Computed properties of HfTi2NbN4 (P4/mmm)

The starting structure is that of TiN (Fm-3m), with 1/4 of the Ti replaced by Nb and 1/4 of the Ti replaced by Hf in one ordered arrangement.

Method
r2SCAN: meta-GGA DFT (our DFT code), gave the structure
HSE06: hybrid DFT (our DFT code), relaxed for itself
PBEsol: plane-wave DFT (our DFT code), relaxed for itself
MACE-MPA-0: machine-learned potential, relaxed for itself

Computing times, on virtual CPUs of a shared AMD EPYC server
Method | k-points | One run
r2SCAN (our DFT code) | 12×12×5 | 42 s on 1 CPU
r2SCAN (VASP) | 12×12×5 | not given
PBEsol (our DFT code) | 12×12×5 | 24 s on 1 CPU
TASK (VASP) | 12×12×5 | not given
r2SCAN (our DFT code, second run) | 12×12×5 | 24 s on 1 CPU
HSE06 (our DFT code) | 10×10×4 | 40 s on 4 CPUs
MACE-MPA-0 | n/a | under 1 s on 1 CPU
PBEsol+DMFT (w2dynamics) | 16×16×6 | not given
One run is the wall time to compute the 8-atom cell from scratch, at fixed geometry with those k-points, plus any analysis of its bands, orbitals and charges, which differs between methods. DMFT's k-points and times are for primitive cells, which can have fewer atoms, and one run covers its bands and all the iterations of its loop.

HSE06 tends to make a metal's bands too wide and its moments too large, so a GGA is often nearer to measurement. The density of states is a broadened average over interpolated bands, and can be 20% or more from the value at the Fermi level itself.

Structure
data_HfTi2NbN4
_symmetry_space_group_name_H-M 'P4/mmm'
_symmetry_Int_Tables_number 123
_cell_length_a 3.093
_cell_length_b 3.093
_cell_length_c 8.733
_cell_angle_alpha 90
_cell_angle_beta 90
_cell_angle_gamma 90
loop_
_atom_site_label
_atom_site_fract_x
_atom_site_fract_y
_atom_site_fract_z
N1 0 0 0.2502
N2 0.5 0.5 0.5
N3 0.5 0.5 0
Ti1 0.5 0.5 0.2392
Nb1 0 0 0
Hf1 0 0 0.5

Properties
Property | r2SCAN | HSE06 | PBEsol | MACE-MPA-0
Formation energy (eV/atom) | −1.713 | −1.601 | −1.705 | −1.579
Volume per atom (Å³) | 10.44 | 10.31 | 10.23 | 10.57
Bulk modulus (GPa) | n/a | n/a | 296 | 259
Density of states at E_F (states/eV per atom) | 0.38 | 0.30 | 0.38 | n/a
Shear modulus (GPa) | n/a | n/a | 183 | 125
Debye temperature from elasticity (K) | n/a | n/a | 703 | 587
Highest phonon at Γ (cm⁻¹) | n/a | 638 | 645 | 562

It has no band gap in r2SCAN, and the states at the Fermi level are mainly Ti d and Nb d. It has none in HSE06 either. Dynamical mean-field theory (PBEsol+DMFT in w2dynamics; U = 3.1 eV and J = 0.48 eV on Nb d; U = 4.6 eV and J = 0.57 eV on Ti d; a static U of 6 eV on N p) describes the paramagnet at 600 K. Such results depend on U and J, and some true Mott insulators stay metals. The paramagnet is a Fermi liquid. It has a mass enhancement of 1.2 and no large unscreened d moment.

Stability
At 0 K, PBEsol finds no imaginary vibration at the zone centre.